Relaxed structures: SbCl5

Hydrostatic pressure was applied to SbCl5. The atoms and the lattice relaxed at each pressure.

SbCl5 (P63/mmc), relaxed in HSE06+D3 (VASP):
{"group": "P6_3/mmc", "cell": {"a": 7.567, "c": 8.052}, "sites": [["Cl", "4f", "1/3", "2/3", 0.5413], ["Cl", "6h", 0.1581, 0.3163, 0.25], ["Sb", "2c", "1/3", "2/3", 0.25]]}

SbCl5 (P63/mmc), relaxed in rev-vdW-DF2 (Quantum ESPRESSO):
{"group": "P6_3/mmc", "cell": {"a": 7.41, "c": 7.92}, "sites": [["Cl", "4f", "1/3", "2/3", 0.5512], ["Cl", "6h", 0.1513, 0.3027, 0.25], ["Sb", "2c", "1/3", "2/3", 0.25]]}

SbCl5 (P63/mmc), relaxed in r2SCAN+D3(BJ) (VASP):
{"group": "P6_3/mmc", "cell": {"a": 7.344, "c": 7.881}, "sites": [["Cl", "4f", "1/3", "2/3", 0.5489], ["Cl", "6h", 0.1522, 0.3044, 0.25], ["Sb", "2c", "1/3", "2/3", 0.25]]}

SbCl5 (P63/mmc), relaxed in r2SCAN+D4 (VASP):
{"group": "P6_3/mmc", "cell": {"a": 7.379, "c": 7.914}, "sites": [["Cl", "4f", "1/3", "2/3", 0.5478], ["Cl", "6h", 0.1529, 0.3059, 0.25], ["Sb", "2c", "1/3", "2/3", 0.25]]}

SbCl5 (P63/mmc), at 0.5 GPa, relaxed in HSE06+D3 (VASP):
{"group": "P6_3/mmc", "cell": {"a": 7.388, "c": 7.892}, "sites": [["Cl", "4f", "1/3", "2/3", 0.5468], ["Cl", "6h", 0.1541, 0.3083, 0.25], ["Sb", "2c", "1/3", "2/3", 0.25]]}

SbCl5 (P63/mmc), at 0.5 GPa, relaxed in rev-vdW-DF2 (Quantum ESPRESSO):
{"group": "P6_3/mmc", "cell": {"a": 7.294, "c": 7.817}, "sites": [["Cl", "4f", "1/3", "2/3", 0.5547], ["Cl", "6h", 0.1488, 0.2976, 0.25], ["Sb", "2c", "1/3", "2/3", 0.25]]}

SbCl5 (P63/mmc), at 0.5 GPa, relaxed in r2SCAN+D3(BJ) (VASP):
{"group": "P6_3/mmc", "cell": {"a": 7.242, "c": 7.788}, "sites": [["Cl", "4f", "1/3", "2/3", 0.5521], ["Cl", "6h", 0.15, 0.2999, 0.25], ["Sb", "2c", "1/3", "2/3", 0.25]]}

SbCl5 (P63/mmc), at 0.5 GPa, relaxed in r2SCAN+D4 (VASP):
{"group": "P6_3/mmc", "cell": {"a": 7.27, "c": 7.813}, "sites": [["Cl", "4f", "1/3", "2/3", 0.5513], ["Cl", "6h", 0.1505, 0.3011, 0.25], ["Sb", "2c", "1/3", "2/3", 0.25]]}

SbCl5 (P63/mmc), at 1 GPa, relaxed in HSE06+D3 (VASP):
{"group": "P6_3/mmc", "cell": {"a": 7.279, "c": 7.795}, "sites": [["Cl", "4f", "1/3", "2/3", 0.5501], ["Cl", "6h", 0.1517, 0.3035, 0.25], ["Sb", "2c", "1/3", "2/3", 0.25]]}

SbCl5 (P63/mmc), at 1 GPa, relaxed in rev-vdW-DF2 (Quantum ESPRESSO):
{"group": "P6_3/mmc", "cell": {"a": 7.213, "c": 7.743}, "sites": [["Cl", "4f", "1/3", "2/3", 0.5572], ["Cl", "6h", 0.147, 0.2941, 0.25], ["Sb", "2c", "1/3", "2/3", 0.25]]}

SbCl5 (P63/mmc), at 1 GPa, relaxed in r2SCAN+D3(BJ) (VASP):
{"group": "P6_3/mmc", "cell": {"a": 7.169, "c": 7.719}, "sites": [["Cl", "4f", "1/3", "2/3", 0.5544], ["Cl", "6h", 0.1484, 0.2967, 0.25], ["Sb", "2c", "1/3", "2/3", 0.25]]}

SbCl5 (P63/mmc), at 1 GPa, relaxed in r2SCAN+D4 (VASP):
{"group": "P6_3/mmc", "cell": {"a": 7.192, "c": 7.738}, "sites": [["Cl", "4f", "1/3", "2/3", 0.5538], ["Cl", "6h", 0.1489, 0.2977, 0.25], ["Sb", "2c", "1/3", "2/3", 0.25]]}

SbCl5 (P63/mmc), at 1.5 GPa, relaxed in HSE06+D3 (VASP):
{"group": "P6_3/mmc", "cell": {"a": 7.198, "c": 7.722}, "sites": [["Cl", "4f", "1/3", "2/3", 0.5526], ["Cl", "6h", 0.1499, 0.2999, 0.25], ["Sb", "2c", "1/3", "2/3", 0.25]]}

SbCl5 (P63/mmc), at 1.5 GPa, relaxed in rev-vdW-DF2 (Quantum ESPRESSO):
{"group": "P6_3/mmc", "cell": {"a": 7.15, "c": 7.684}, "sites": [["Cl", "4f", "1/3", "2/3", 0.5591], ["Cl", "6h", 0.1457, 0.2914, 0.25], ["Sb", "2c", "1/3", "2/3", 0.25]]}

SbCl5 (P63/mmc), at 1.5 GPa, relaxed in r2SCAN+D3(BJ) (VASP):
{"group": "P6_3/mmc", "cell": {"a": 7.11, "c": 7.664}, "sites": [["Cl", "4f", "1/3", "2/3", 0.5562], ["Cl", "6h", 0.1471, 0.2943, 0.25], ["Sb", "2c", "1/3", "2/3", 0.25]]}

SbCl5 (P63/mmc), at 1.5 GPa, relaxed in r2SCAN+D4 (VASP):
{"group": "P6_3/mmc", "cell": {"a": 7.131, "c": 7.682}, "sites": [["Cl", "4f", "1/3", "2/3", 0.5557], ["Cl", "6h", 0.1476, 0.2951, 0.25], ["Sb", "2c", "1/3", "2/3", 0.25]]}
